Relaxed structures: BiAlO3

In BiAlO3, every Bi atom was replaced by Ti, Sb or La. Each began in the structure of BiAlO3, and the atoms and the lattice relaxed within its symmetry.

SbAlO3 (R3m), relaxed in PBEsol (VASP):
{"group": "R3m", "cell": {"a": 5.366, "c": 6.75}, "sites": [["Al", "3a", 0, 0, 0.5634], ["O", "9b", 0.1752, 0.3503, 0.4326], ["Sb", "3a", 0, 0, 0.9849]]}
